Tetragonal Ba7Bi3S2 from first principles

This crystal was built from Ba7Bi3O2 (I4/mmm) by replacing O by S.

VASP relaxed the cell in r2SCAN, with PBE PAW potentials (S, Ba_sv_GW, Bi_d), a 520 eV cutoff, Gaussian smearing of 0.1 eV. A copy was also relaxed with PBEsol (VASP) and the machine-learned potential SevenNet-l3i5.

Computing times, on virtual CPUs of a shared Intel Xeon server
Method | k-points | One run
r2SCAN (VASP) | 6×6×6 | 4.1 min on 16 CPUs
PBEsol (VASP) | 6×6×6 | 3.8 min on 12 CPUs
rMS-RPBEl (VASP) | 6×6×6 | 5.6 min on 8 CPUs
SevenNet-l3i5 | n/a | under 1 s on 1 CPU
One run is the wall time to compute the 12-atom cell from scratch, at fixed geometry with those k-points, plus any analysis of its bands, orbitals and charges, which differs between methods.

A machine-learned potential finds that this structure, once disturbed, distorts and gains at least 50 meV per atom. The formation energy's elemental references include the S8 molecule. The density of states is a broadened average over interpolated bands, and can be 20% or more from the value at the Fermi level itself.

Method | Formation energy (eV/atom) | Volume per atom (Å³) | Bulk modulus (GPa) | Density of states within 0.4 eV of E_F (states/eV per atom)
r2SCAN | −1.426 | 43.73 | n/a | 0.44
PBEsol | −1.218 | 41.76 | n/a | 0.42
SevenNet-l3i5 | −1.256 | 44.53 | 30 | n/a

It has no band gap in r2SCAN, and the states at the Fermi level are mainly Ba d.

At 0 K, SevenNet-l3i5 finds it unstable, with imaginary vibration in a supercell of 48 atoms (down to 25i cm⁻¹).

data_Ba7Bi3S2
_symmetry_space_group_name_H-M 'I4/mmm'
_symmetry_Int_Tables_number 139
_cell_length_a 5.922
_cell_length_b 5.922
_cell_length_c 29.93
_cell_angle_alpha 90
_cell_angle_beta 90
_cell_angle_gamma 90
loop_
_atom_site_label
_atom_site_fract_x
_atom_site_fract_y
_atom_site_fract_z
S1 0 0 0.1028
Ba1 0 0 0
Ba2 0 0 0.2078
Ba3 0 0.5 0.0992
Bi1 0 0 0.5
Bi2 0 0 0.3245